Relaxed structures: LuAl3

Films of LuAl3 were cut with (0001) or (10-10) faces. Each has the bulk's composition, and bare surfaces. The in-plane lattice was held at the bulk's, and all atoms relaxed.

LuAl3 (P63/mmc), relaxed in PBEsol (GPAW):
{"group": "P6_3/mmc", "cell": {"a": 6.047, "c": 4.586}, "sites": [["Al", "6h", 0.1534, 0.3067, 0.25], ["Lu", "2d", "1/3", "2/3", 0.75]]}

The (0001) surface of LuAl3 (P63/mmc), 9.2 Å film, relaxed in PBEsol (GPAW):
16
Lattice="6.0465 0 0 -3.0232 5.2364 0 0 0 19.8719" pbc="T T F"
Al 1.483 0.856 6.419
Al 4.564 0.856 6.419
Al 3.023 3.525 6.419
Lu 0 3.491 6.533
Al 0 1.573 8.76
Al -1.661 4.45 8.76
Al 1.661 4.45 8.76
Lu 3.023 1.745 8.911
Lu 0 3.491 10.961
Al 1.362 0.786 11.112
Al 4.684 0.786 11.112
Al 3.023 3.664 11.112
Lu 3.023 1.745 13.338
Al 0 1.712 13.453
Al -1.541 4.38 13.453
Al 1.541 4.38 13.453

The (10-10) surface of LuAl3 (P63/mmc), 10.5 Å film, relaxed in PBEsol (GPAW):
16
Lattice="6.0465 0 0 0 4.5858 0 0 0 21.7303" pbc="T T F"
Lu 0 1.146 6.594
Al 3.023 1.146 6.62
Al 1.645 3.439 7.403
Al 4.401 3.439 7.403
Al 1.637 1.146 9.055
Al 4.41 1.146 9.055
Al 3.023 3.439 9.818
Lu 0 3.439 10.019
Lu 3.023 1.146 11.711
Al 0 1.146 11.913
Al 1.387 3.439 12.675
Al 4.66 3.439 12.675
Al 1.378 1.146 14.327
Al 4.668 1.146 14.327
Al 0 3.439 15.111
Lu 3.023 3.439 15.137
